Relaxed structures: SnGeO4

In SnGeO4, every Sn atom was replaced by Si or Pb. Each began in the structure of SnGeO4, and the atoms and the lattice relaxed within its symmetry.

SnGeO4 (I41md), relaxed in r2SCAN:
{"group": "I4_1md", "cell": {"a": 6.506, "c": 6.074}, "sites": [["Ge", "4a", 0, 0, 0.7524], ["O", "8b", 0, 0.3056, 0.7668], ["O", "8b", 0, 0.3098, 0.2323], ["Sn", "4a", 0, 0, 0.2494]]}

SnGeO4 (I41md), relaxed in r2SCAN+rVV10:
{"group": "I4_1md", "cell": {"a": 6.484, "c": 6.071}, "sites": [["Ge", "4a", 0, 0, 0.7524], ["O", "8b", 0, 0.3051, 0.7667], ["O", "8b", 0, 0.3096, 0.2323], ["Sn", "4a", 0, 0, 0.2495]]}

SiGeO4 (I41md), relaxed in r2SCAN:
{"group": "I4_1md", "cell": {"a": 6.081, "c": 5.544}, "sites": [["Ge", "4a", 0, 0, 0.7498], ["O", "8b", 0, 0.3053, 0.2613], ["O", "8b", 0, 0.3081, 0.7384], ["Si", "4a", 0, 0, 0.2509]]}

SiGeO4 (I41md), relaxed in r2SCAN+rVV10:
{"group": "I4_1md", "cell": {"a": 6.064, "c": 5.543}, "sites": [["Ge", "4a", 0, 0, 0.7499], ["O", "8b", 0, 0.3049, 0.2612], ["O", "8b", 0, 0.3078, 0.7384], ["Si", "4a", 0, 0, 0.2508]]}

PbGeO4 (I41md), unstable to distortion according to a learned potential, relaxed in r2SCAN:
{"group": "I4_1md", "cell": {"a": 6.681, "c": 6.266}, "sites": [["Ge", "4a", 0, 0, 0.7519], ["O", "8b", 0, 0.307, 0.7771], ["O", "8b", 0, 0.3142, 0.2215], ["Pb", "4a", 0, 0, 0.2507]]}

PbGeO4 (I41md), unstable to distortion according to a learned potential, relaxed in r2SCAN+rVV10:
{"group": "I4_1md", "cell": {"a": 6.646, "c": 6.269}, "sites": [["Ge", "4a", 0, 0, 0.7519], ["O", "8b", 0, 0.3062, 0.7769], ["O", "8b", 0, 0.3139, 0.2217], ["Pb", "4a", 0, 0, 0.2509]]}

PbGeO4 (I41md), held on the lattice of SnGeO4, relaxed in r2SCAN:
{"group": "I4_1md", "cell": {"a": 6.506, "c": 6.074}, "sites": [["Ge", "4a", 0, 0, 0.7511], ["O", "8b", 0, 0.3027, 0.7766], ["O", "8b", 0, 0.3121, 0.2219], ["Pb", "4a", 0, 0, 0.2518]]}

PbGeO4 (I41md), held on the lattice of SnGeO4, relaxed in PBEsol:
{"group": "I4_1md", "cell": {"a": 6.526, "c": 6.098}, "sites": [["Ge", "4a", 0, 0, 0.7508], ["O", "8b", 0, 0.3028, 0.7763], ["O", "8b", 0, 0.3124, 0.2223], ["Pb", "4a", 0, 0, 0.2519]]}

PbGeO4 (I41md), held on the lattice of SnGeO4, relaxed in r2SCAN+rVV10:
{"group": "I4_1md", "cell": {"a": 6.484, "c": 6.071}, "sites": [["Ge", "4a", 0, 0, 0.751], ["O", "8b", 0, 0.3022, 0.7766], ["O", "8b", 0, 0.312, 0.222], ["Pb", "4a", 0, 0, 0.2519]]}
